Computed properties of CsPbSb (R3m)

CsPbSb was built from CsZnSb (R3m) by replacing Zn by Pb.

How was it computed?
We optimised the atoms and lattice with plane-wave r2SCAN in VASP, keeping the symmetry. We then ran the hybrid HSE06 (VASP) on the result.

Computing times, on virtual CPUs of a shared Intel Xeon server
Method | k-points | One run
r2SCAN (VASP) | 9×9×9 | not given
SCAN (GPAW) | 9×9×9 | 7.5 min on 4 CPUs
TASK (GPAW) | 9×9×9 | 7.1 min on 2 CPUs
TPSSh (VASP) | 5×5×5 | not given
HSE06 (VASP) | 8×8×8 | not given
One run is the wall time to compute the 3-atom cell from scratch, at fixed geometry with those k-points, plus any analysis of its bands, orbitals and charges, which differs between methods. HSE06 (VASP) takes its exact exchange from every second k-point along each axis.

Spin-orbit coupling is left out of the properties listed below, though the crystal holds Pb and Sb. For the thermal conductivity, force constants were fitted to randomly displaced supercells, with k-meshes of their own, for the phonons' Boltzmann equation with three-phonon, four-phonon and isotope scattering. The crystal is perfect, ordered and at its 0 K volume, and conduction and scattering by electrons are left out. With r2SCAN or PBEsol, half of about 90 measured crystals came within a fifth and nine in ten within a factor of 2, not counting the softest and most anharmonic, for which no value is given. Heat that tunnels between modes is added, by Wigner's formula. Where no program gave Born charges under r2SCAN, PBEsol's were used, which in eleven tests changed a value by up to 4%. A learned potential lacks long-range dipole forces, and is typically 10 to 25% from DFT.

Where are the atoms?
The crystal is trigonal (R3m). Its primitive cell in extended XYZ format, in Å:
3
Lattice="2.305 3.9925 0 -2.305 3.9925 0 0 -2.6616 7.1255" pbc="T T T"
Pb 0 5.323 2.674
Sb 0 2.662 4.106
Cs 0 5.323 6.908

What is known of its stability?
At 0 K, r2SCAN finds no imaginary vibration at the zone centre.

What does the calculation predict?
Method | Band gap (eV) | Formation energy (eV/atom) | Volume per atom (Å³) | Mean lattice thermal conductivity at 300 K (W/(m K))
r2SCAN | 0.45 | −0.438 | 43.72 | 1.10
HSE06 | 0.56 | n/a | n/a | n/a

In r2SCAN the gap is indirect; the valence edge is mainly Sb p; the conduction edge is mainly Pb p and Sb p. The machine-learned potential PET-OMat-S disagrees on the mean lattice thermal conductivity at 300 K, giving 0.67 W/(m K). PBEsol in the program VASP disagrees on the formation energy, giving −0.292 eV/atom.